Orthorhombic Hf3Sc3Au8 from first principles

This crystal was modelled from Sc3Cu4 (I4/mmm) by replacing Cu by Au, then replacing 50% of the Sc by Hf in an ordered pattern.

r2SCAN: meta-GGA DFT (our DFT code), gave the structure
HSE06: hybrid DFT (our DFT code), relaxed for itself
PBEsol: plane-wave DFT (our DFT code), relaxed for itself
PET-OMAD-S: machine-learned potential, relaxed for itself

Computing times, on virtual CPUs of a shared AMD EPYC server
Method | k-points | One run
r2SCAN (our DFT code) | 7×7×7 | 2.7 min on 2 CPUs
r2SCAN (VASP) | 7×7×7 | not given
PBEsol (our DFT code) | 7×7×7 | 2.3 min on 2 CPUs
OFR2 (VASP) | 7×7×7 | not given
r2SCAN+SOC (our DFT code) | 7×7×7 | 2.6 min on 8 CPUs
HSE06 (our DFT code) | 7×7×7 | 1.9 min on 16 CPUs
PET-OMAD-S | n/a | under 1 s on 1 CPU
One run is the wall time to compute the 14-atom cell from scratch, at fixed geometry with those k-points, plus any analysis of its bands, orbitals and charges, which differs between methods.

HSE06 tends to make a metal's bands too wide and its moments too large, so a GGA is often nearer to measurement. The density of states is a broadened average over interpolated bands, and can be 20% or more from the value at the Fermi level itself.

Orthorhombic, Amm2 (No. 38), with a = 5.010 Å, b = 5.016 Å, c = 21.185 Å
Hf 2a (0, 0, 0.0003), 2a (0, 0, 0.2946), 2b (1/2, 0, 0.2052)
Sc 2b (1/2, 0, 0.4997), 2b (1/2, 0, 0.7946), 2a (0, 0, 0.7057)
Au 2a (0, 0, 0.1411), 2b (1/2, 0, 0.6433), 2b (1/2, 0, 0.3572), 2a (0, 0, 0.8584), 2a (0, 0, 0.4322), 2b (1/2, 0, 0.9335), 2b (1/2, 0, 0.0677), 2a (0, 0, 0.5665)

Property | r2SCAN | HSE06 | PBEsol | PET-OMAD-S
Formation energy (eV/atom) | −0.671 | −0.642 | −0.652 | −0.660
Volume per atom (Å³) | 19.01 | 19.09 | 18.53 | 18.50
Bulk modulus (GPa) | n/a | n/a | n/a | 127
Density of states within 0.4 eV of E_F (states/eV per atom) | 0.66 | 0.54 | 0.70 | n/a

It has no band gap in r2SCAN, and the states at the Fermi level are mainly Hf d and Sc d. It has none in HSE06 either.

At 0 K, PET-OMAD-S finds no imaginary vibration in a supercell of 56 atoms. Its r2SCAN energy of mixing from Sc3Au4 and Hf3Au4 in the I4/mmm structure is +19 meV/atom.